ScPdAuNi (I-4m2)

ScPdAuNi was modelled from ScPdAuCu (I-4m2) by replacing Cu by Ni.

Method
r2SCAN: meta-GGA DFT, gave the structure
HSE06: hybrid DFT, relaxed for itself

Computing times, on virtual CPUs of a shared AMD EPYC server
Method | k-points | One run
r2SCAN | 13×13×13 | 98 s on 1 CPU
r2SCAN+rVV10 | 13×13×13 | 50 s on 1 CPU
HSE06 | 11×11×11 | 71 s on 8 CPUs
HISS+SOC | 11×11×11 | 3.7 min on 16 CPUs
One run is the wall time to compute the 4-atom cell from scratch, at fixed geometry with those k-points, plus any analysis of its bands, orbitals and charges, which differs between methods.

The properties listed below are for a state with no moment on Ni. The plasma energy is the unscreened one, from the bands' slopes on the Fermi surface, which was sampled on a fine grid of its own, and not on the k-mesh. It is not the plasmon's energy, which is shifted by transitions between bands. Among metals that have been measured, Drude fits to optical data mostly come within 10% of such values for simple and noble metals. They are up to about 40% lower for transition metals and their compounds, and lower still for strongly correlated ones. The mean over directions is a root mean square. Spin-orbit coupling can matter with Au: in tests on metals with 5d elements, it lowered the plasma energy by 5% typically and 17% at most. The resistivity is only the part that phonons cause in a perfect, ordered crystal, by the Boltzmann equation with harmonic phonons and no thermal expansion. In tests, half of 74 compounds measured 1.1 to 2 times r2SCAN's value, or 1.2 to 2.1 times PBEsol's, in part from their defects. A quarter measured more, carbides often several times as much, and a few about a third less than was computed. Spin-orbit coupling is left out, and can matter with Au: in tests with Ta, W, Re, Ir and Pt, leaving it out put the resistivity 4 to 36% low. The mean over directions is the inverse of the mean conductivity, and is near a polycrystal's value. HSE06 tends to make a metal's bands too wide and its moments too large, so a GGA is often nearer to measurement.

Structure
data_ScPdAuNi
_symmetry_space_group_name_H-M 'I-4m2'
_symmetry_Int_Tables_number 119
_cell_length_a 3.921
_cell_length_b 3.921
_cell_length_c 8.002
_cell_angle_alpha 90
_cell_angle_beta 90
_cell_angle_gamma 90
loop_
_atom_site_label
_atom_site_fract_x
_atom_site_fract_y
_atom_site_fract_z
Sc1 0 0 0
Ni1 0 0 0.5
Pd1 0.5 0 0.25
Au1 0 0.5 0.25

Properties
Method | Formation energy (eV/atom) | Volume per atom (Å³) | Resistivity from phonons at 300 K (mean over directions), in μΩ cm | Drude plasma energy (mean over directions), in eV
r2SCAN | −0.610 | 15.38 | 14.22 | 3.83
HSE06 | −0.671 | 15.43 | n/a | n/a

It has no band gap in r2SCAN. It has none in HSE06 or HISS+SOC either.

Stability
At 0 K, r2SCAN finds no imaginary vibration in a supercell of 500 atoms.